Au4Pb4BiSb3 (P-43m)

This crystal was derived from AuSnSb (F-43m) by replacing Sn by Pb, then replacing 25% of the Sb by Bi in an ordered pattern.

How was it computed?
Our DFT code relaxed the cell in r2SCAN, with our DFT code's soft PAW datasets, plane waves to 500 eV, Gaussian smearing of 0.1 eV. A copy was also relaxed with the hybrid HSE06 (our DFT code), PBEsol (our DFT code) and the machine-learned potential PET-OMAD-S.

Computing times, on virtual CPUs of a shared AMD EPYC server
Method | k-points | One run
r2SCAN (our DFT code) | 5×5×5 | 74 s on 1 CPU
PBEsol (our DFT code) | 5×5×5 | 44 s on 1 CPU
SCAN (VASP) | 5×5×5 | not given
HSE06 (our DFT code) | 5×5×5 | 71 s on 8 CPUs
PET-OMAD-S | n/a | under 1 s on 1 CPU
One run is the wall time to compute the 12-atom cell from scratch, at fixed geometry with those k-points, plus any analysis of its bands, orbitals and charges, which differs between methods.

HSE06 tends to make a metal's bands too wide and its moments too large, so a GGA is often nearer to measurement. The density of states is a broadened average over interpolated bands, and can be 20% or more from the value at the Fermi level itself.

What does the calculation predict?
Formation energy (eV/atom): r2SCAN gives −0.046, HSE06 gives −0.048, PBEsol gives −0.051, PET-OMAD-S gives −0.037
Volume per atom (Å³): r2SCAN gives 27.74, HSE06 gives 27.60, PBEsol gives 26.91, PET-OMAD-S gives 27.13
Bulk modulus (GPa): HSE06 gives 67, PBEsol gives 72
Density of states within 0.4 eV of E_F (states/eV per atom): r2SCAN gives 0.29, HSE06 gives 0.24, PBEsol gives 0.33

It has no band gap in r2SCAN. It has none in HSE06 either. With 6×6×6 k-points in place of 5×5×5, r2SCAN gives a density of states within 0.4 eV of E_F of 0.35 states/eV per atom.

What is known of its stability?
At 0 K, r2SCAN finds no imaginary vibration at the zone centre, though PET-OMAD-S finds almost no stiffness against one strain.

Where are the atoms?
Cubic, P-43m (No. 215), with a = 6.930 Å
Pb 1b (1/2, 1/2, 1/2), 3d (0, 0, 1/2)
Bi 1a (0, 0, 0)
Sb 3c (0, 1/2, 1/2)
Au 4e (0.255, 0.255, 0.255)